Crystal record: SnHg3Se4 (Pmn21)

The starting structure is a calculated one from the Alexandria database (agm003556430).

Our DFT code relaxed the cell in HSE06, with our DFT code's soft PAW datasets, plane waves to 420 eV, Gaussian smearing of 0.02 eV. That geometry also served for r2SCAN+D3(BJ)+SOC (our DFT code) and the hybrid HISS+SOC (our DFT code). A copy was also relaxed with r2SCAN (our DFT code).

Computing times, on virtual CPUs of a shared AMD EPYC server
Method | k-points | One run
HSE06 (our DFT code) | 3×4×4 | 81 s on 8 CPUs
HSE06 (VASP) | 2×2×2 | not given
r2SCAN (our DFT code) | 3×4×4 | 1.7 min on 2 CPUs
SCAN+rVV10 (VASP) | 3×4×4 | not given
r2SCAN+D3(BJ)+SOC (our DFT code) | 3×4×4 | 90 s on 8 CPUs
HISS+SOC (our DFT code) | 2×2×2 | 2.9 min on 8 CPUs
One run is the wall time to compute the 16-atom cell from scratch, at fixed geometry with those k-points, plus any analysis of its bands, orbitals and charges, which differs between methods. Semilocal runs correct the energies, forces and stresses of HSE06 (VASP) for a coarse k-mesh, and a single run's time leaves them out.

HISS is a doubly range-separated hybrid on PBE, with exact exchange only at middle range.

The crystal is orthorhombic (Pmn21). Its primitive cell in extended XYZ format, in Å:
16
Lattice="8.7306 0 0 0 7.5725 0 0 0 7.6" pbc="T T T"
Se 0 6.221 4.882
Se 4.365 1.351 1.082
Se 0 1.226 0.645
Se 4.365 6.346 4.445
Se 2.13 5.005 1.087
Se 2.235 2.568 4.887
Se 6.6 5.005 1.087
Se 6.496 2.568 4.887
Sn 0 1.255 3.741
Sn 4.365 6.318 7.541
Hg 0 6.222 7.599
Hg 4.365 1.351 3.799
Hg 2.157 5.029 3.807
Hg 2.208 2.544 0.007
Hg 6.574 5.029 3.807
Hg 6.522 2.544 0.007

Sn has 4 Se at 2.83 to 3.10 Å; Hg has 4 Se at 2.65 to 2.72 Å.

At 0 K, PBEsol in our DFT code finds a vibration that is very soft or unstable.

Property | HSE06 | r2SCAN | r2SCAN+D3(BJ)+SOC | HISS+SOC
Band gap (eV) | 1.23 | 0.81 | 0.81 | 1.40
Formation energy (eV/atom) | −0.250 | −0.204 | n/a | n/a
Volume per atom (Å³) | 31.40 | 31.30 | n/a | n/a
Harmonic-mean electron mass (m_e) | n/a | 0.296 | 0.339 | n/a

In HSE06 the gap is indirect.